Relaxed structures: Sr2Ni3

Films of Sr2Ni3 were cut with (10-10) or (11-20) faces. Each has the bulk's composition, and bare surfaces. The in-plane lattice was held at the bulk's, and all atoms relaxed.

The (10-10) surface of Sr2Ni3 (P-3m1), 14.0 Å film, relaxed in r2SCAN:
20
Lattice="4.0727 0 0 0 8.6951 0 0 0 25.8615" pbc="T T F"
Sr 0 2.457 6.532
Ni 0 8.484 6.632
Ni 2.036 0.279 7.678
Sr 0 6.384 8.604
Ni 0 0.465 8.877
Ni 2.036 8.435 9.987
Sr 2.036 2.508 10.052
Ni 0 0.061 11.182
Sr 2.036 6.303 12.246
Ni 2.036 0.344 12.356
Ni 0 8.351 13.506
Sr 0 2.392 13.616
Ni 2.036 8.635 14.68
Sr 0 6.187 15.81
Ni 0 0.26 15.875
Ni 2.036 8.231 16.985
Sr 2.036 2.311 17.258
Ni 0 8.416 18.183
Ni 2.036 0.211 19.23
Sr 2.036 6.238 19.329

The (10-10) surface of Sr2Ni3 (P-3m1), 14.0 Å film, relaxed in PBEsol:
20
Lattice="4.0503 0 0 0 8.5338 0 0 0 25.8615" pbc="T T F"
Sr 0 2.412 6.586
Ni 0 8.301 6.654
Ni 2.025 0.275 7.697
Sr 0 6.266 8.667
Ni 0 0.477 8.892
Ni 2.025 8.261 9.998
Sr 2.025 2.466 10.068
Ni 0 0.056 11.19
Sr 2.025 6.18 12.265
Ni 2.025 0.355 12.356
Ni 0 8.178 13.506
Sr 0 2.354 13.597
Ni 2.025 8.478 14.672
Sr 0 6.068 15.793
Ni 0 0.273 15.863
Ni 2.025 8.057 16.97
Sr 2.025 2.268 17.195
Ni 0 8.258 18.165
Ni 2.025 0.233 19.207
Sr 2.025 6.122 19.275

The (11-20) surface of Sr2Ni3 (P-3m1), 8.1 Å film, relaxed in r2SCAN:
20
Lattice="8.6951 0 0 0 7.0542 0 0 0 19.0755" pbc="T T F"
Sr 6.405 1.286 6.302
Sr 2.29 5.768 6.302
Ni 0.371 1.177 6.58
Ni 0 3.527 6.609
Ni 8.324 5.877 6.58
Ni 0 0 8.53
Sr 2.437 2.283 8.475
Ni 8.346 2.344 8.548
Ni 0.349 4.71 8.548
Sr 6.258 4.772 8.475
Ni 0.349 1.183 10.528
Ni 0 3.527 10.545
Ni 8.346 5.871 10.528
Sr 6.258 1.245 10.6
Sr 2.437 5.81 10.6
Ni 0 0 12.466
Ni 8.324 2.35 12.495
Ni 0.371 4.704 12.495
Sr 2.29 2.241 12.773
Sr 6.405 4.813 12.773

The (11-20) surface of Sr2Ni3 (P-3m1), 8.1 Å film, relaxed in PBEsol:
20
Lattice="8.5338 0 0 0 7.0154 0 0 0 19.0755" pbc="T T F"
Sr 6.277 1.275 6.36
Sr 2.257 5.741 6.36
Ni 0.383 1.169 6.58
Ni 0 3.508 6.608
Ni 8.151 5.847 6.58
Ni 0 0 8.532
Sr 2.392 2.278 8.49
Ni 8.173 2.331 8.547
Ni 0.361 4.684 8.547
Sr 6.142 4.738 8.49
Ni 0.361 1.176 10.528
Ni 0 3.508 10.543
Ni 8.173 5.839 10.528
Sr 6.142 1.23 10.585
Sr 2.392 5.785 10.585
Ni 0 0 12.468
Ni 8.151 2.339 12.496
Ni 0.383 4.676 12.496
Sr 2.257 2.233 12.715
Sr 6.277 4.782 12.715
